Crystal record: CClAs (I4mm)

This crystal was modelled from CHN (I4mm) by replacing H by Cl, then replacing N by As.

The geometry is from HSE06+D3 (VASP, 520 eV cutoff) under symmetry constraints. Values from r2SCAN+D3(BJ) (our DFT code) and the machine-learned potential MACE-MPA-0+D3(BJ) follow a separate relaxation.

Computing times, on virtual CPUs of a shared AMD EPYC server
Method | k-points | One run
HSE06+D3 (VASP) | 4×4×4 | not given
r2SCAN+D3(BJ) (our DFT code) | 7×7×7 | 31 s on 1 CPU
revTPSS (VASP) | 7×7×7 | not given
MVS (VASP) | 7×7×7 | not given
DD-RSH-CAM (VASP) | 4×4×4 | not given
HSE06+BSE (VASP) | 9×9×9 | not given
MACE-MPA-0+D3(BJ) | n/a | under 1 s on 1 CPU
One run is the wall time to compute the 3-atom cell from scratch, at fixed geometry with those k-points, plus any analysis of its bands, orbitals and charges, which differs between methods. One run of DD-RSH-CAM (VASP) leaves out the run for its permittivity. Semilocal runs correct the energies, forces and stresses of HSE06+D3 (VASP) for a coarse k-mesh, and a single run's time leaves them out. The time of a method with +BSE in its name includes its semilocal bands and screening, but not the run whose gap it borrows.

A machine-learned potential finds that this structure, once disturbed, distorts and gains at least 47 meV per atom. The formation energy's elemental references include diamond-cubic C. HSE06+D3 (VASP): In tests on layered crystals, this functional mostly had a layer's own lattice within 1%, but put the layers 2 to 3% too far apart.

data_CClAs
_symmetry_space_group_name_H-M 'I4mm'
_symmetry_Int_Tables_number 107
_cell_length_a 5.544
_cell_length_b 5.544
_cell_length_c 7.224
_cell_angle_alpha 90
_cell_angle_beta 90
_cell_angle_gamma 90
loop_
_atom_site_label
_atom_site_fract_x
_atom_site_fract_y
_atom_site_fract_z
Cl1 0 0 0.7834
C1 0 0 0.0076
As1 0 0 0.2367

Band gap (eV): HSE06+D3 gives 3.99, r2SCAN+D3(BJ) gives 3.08
Formation energy (eV/atom): r2SCAN+D3(BJ) gives 0.857, MACE-MPA-0+D3(BJ) gives 0.912
Volume per atom (Å³): HSE06+D3 gives 37.00, r2SCAN+D3(BJ) gives 33.63, MACE-MPA-0+D3(BJ) gives 36.75
Harmonic-mean electron mass (m_e): r2SCAN+D3(BJ) gives 1.058

In HSE06+D3 the gap is indirect; the valence edge is mainly Cl p and As p; the conduction edge is mainly C p and As p. The hybrid DD-RSH-CAM in the program VASP disagrees on the band gap, giving 5.90 eV. MVS in the program VASP disagrees on the harmonic-mean electron mass, giving 1.343 m_e. Excitons were added by the Bethe-Salpeter equation (HSE06+BSE, in VASP), on r2SCAN bands moved rigidly to the gap of HSE06+D3. In tests, such excitons' binding energies lay 10 to 90% above those of published calculations. The ions are held still. In a polar crystal their screening weakens the real binding, at times severalfold if it is well under 1 eV. HSE06's gap is often 1 to 3 eV too narrow in a wide-gap crystal, and about 1 eV in a thin film, which puts the excitons too low by as much, and an index up to 15% too high. In HSE06+BSE, the lowest direct exciton's binding energy is 3.40 eV and the lowest bright exciton's energy is 3.18 eV. The binding energy counts from the smallest direct gap, and that exciton is dark or weak. The cohesive energies that follow leave out zero-point motion and spin-orbit coupling. Auxiliary-field quantum Monte Carlo (AFQMC, in our DFT code with VASP) gives a cohesive energy of 3.09 ± 0.05 eV/atom at the HSE06+D3 geometry, while PBEsol gives 3.45, r2SCAN gives 3.05, Hartree-Fock gives 1.30 and the RPA on Hartree-Fock's orbitals gives 2.62.

At 0 K, HSE06+D3 finds almost no stiffness against one strain. In r2SCAN+D3(BJ) it is unstable against its elements.